Relaxed structures: LiH

Films of LiH with (110) faces were cut to different thicknesses. Each has the bulk's composition, and bare surfaces. The in-plane lattice was held at the bulk's, and all atoms relaxed.

The (110) surface of LiH (Fm-3m), 4.2 Å film, relaxed in PBEsol (doubtful):
6
Lattice="2.8142 0 0 0 3.9799 0 0 0 15.8093" pbc="T T F"
H 1.407 0 6.526
Li 1.407 1.99 6.6
Li 0 0 7.905
H 0 1.99 7.905
Li 1.407 1.99 9.21
H 1.407 0 9.283

The (110) surface of LiH (Fm-3m), 7.0 Å film, relaxed in PBEsol (doubtful):
10
Lattice="2.8142 0 0 0 3.9799 0 0 0 18.6187" pbc="T T F"
H 1.407 0 6.53
Li 1.407 1.99 6.624
Li 0 0 7.837
H 0 1.99 7.879
H 1.407 0 9.309
Li 1.407 1.99 9.309
H 0 1.99 10.74
Li 0 0 10.782
Li 1.407 1.99 11.994
H 1.407 0 12.088

The (110) surface of LiH (Fm-3m), 9.8 Å film, relaxed in PBEsol (doubtful):
14
Lattice="2.8142 0 0 0 3.9799 0 0 0 21.428" pbc="T T F"
H 1.407 0 6.529
Li 1.407 1.99 6.627
Li 0 0 7.825
H 0 1.99 7.874
H 1.407 0 9.311
Li 1.407 1.99 9.33
Li 0 0 10.714
H 0 1.99 10.714
H 1.407 0 12.117
Li 1.407 1.99 12.098
Li 0 0 13.603
H 0 1.99 13.554
Li 1.407 1.99 14.801
H 1.407 0 14.899

The (110) surface of LiH (Fm-3m), 12.6 Å film, relaxed in PBEsol (doubtful):
18
Lattice="2.8142 0 0 0 3.9799 0 0 0 24.2373" pbc="T T F"
H 1.407 0 6.526
Li 1.407 1.99 6.624
Li 0 0 7.819
H 0 1.99 7.87
H 1.407 0 9.309
Li 1.407 1.99 9.33
Li 0 0 10.701
H 0 1.99 10.708
H 1.407 0 12.119
Li 1.407 1.99 12.119
Li 0 0 13.537
H 0 1.99 13.529
H 1.407 0 14.929
Li 1.407 1.99 14.907
Li 0 0 16.418
H 0 1.99 16.367
Li 1.407 1.99 17.613
H 1.407 0 17.711
